Magnetic moments of Ta2Fe3Pd (P63/mmc)

The starting structure is that of Hf2PdAl3 (P63/mmc), with Al replaced by Fe, and Hf replaced by Ta.

Method
VASP relaxed the atoms and the lattice in PBE, with PBE PAW potentials (Fe_pv, Pd, Ta_pv), a 520 eV cutoff, Gaussian smearing of 0.1 eV and 6×6×3 k-points along the computed cell's own vectors. The spins are collinear and spin–orbit coupling is left out, so no moment has an orbital part. An atom's moment is the part within a sphere round it, so the atoms' moments needn't add up to the cell's. In a test, such moments on V to Ni lay typically 0.2 to 0.4 μB from measured ordered moments. In a test, a search of spin orders like the one below ended with antiparallel spins for three in four known antiferromagnets, and with parallel ones for seven in eight ferromagnets.

Computing times, on virtual CPUs of a shared Intel Xeon server
Method | k-points | Work | Runs | Total CPU time
PBE (VASP) | 6×6×3 | 1 cell of 12 atoms, relaxed | 7 | 6.3 h
A total includes any relaxation, mostly from another method's geometry, and further runs for band edges, spin states, other properties or references, whose cells and meshes can differ.

The PBE formation energy is against the pure elements, each relaxed by the same method, and has no fitted corrections. In a test on known compounds, such values lay typically 0.05 eV per atom from measured enthalpies, and over 0.18 in one case of ten. It doesn't show whether the crystal is stable against other compounds.

Structure
The crystal is hexagonal (P63/mmc). Its 12-atom cell in JSON:
{"lattice_angstrom": [[4.8387, 0.0, 0.0], [-2.4193, 4.1904, 0.0], [0.0, 0.0, 8.2202]], "species": ["Fe", "Fe", "Fe", "Fe", "Fe", "Fe", "Pd", "Pd", "Ta", "Ta", "Ta", "Ta"], "fractional": [[0.1733, 0.3467, 0.25], [0.6533, 0.8267, 0.25], [0.1733, 0.8267, 0.25], [0.8267, 0.6533, 0.75], [0.3467, 0.1733, 0.75], [0.8267, 0.1733, 0.75], [0.0, 0.0, 0.5], [0.0, 0.0, 0.0], [0.6667, 0.3333, 0.4291], [0.3333, 0.6667, 0.5709], [0.3333, 0.6667, 0.9291], [0.6667, 0.3333, 0.0709]]}

Spin moments in μB, in the same order of atoms:
PBE: 1.66 1.66 1.66 −1.66 −1.66 −1.66 0.00 0.00 −0.14 0.14 0.14 −0.14

Results
Net spin moment of the 12-atom cell: PBE gives 0.00 μB
Formation energy: PBE gives −0.148 eV/atom
Volume: PBE gives 13.89 Å³ per atom

In PBE the state given has antiparallel spins that cancel, and no gap or one of under 0.1 eV. Its spins started with sizes of 3 μB on Fe. The crystal was first relaxed from a start with parallel spins, and two other patterns of signs were then tried at that geometry. The lower lay 13 meV per atom of Fe below the first state, so it was relaxed in its turn and is the one given. The first had parallel spins, with a net moment of 6.92 μB for this cell. An order that wasn't tried may lie lower. The relaxation kept the symmetry of the atoms and their starting spins. Any distortions of under 0.02 Å were then averaged out.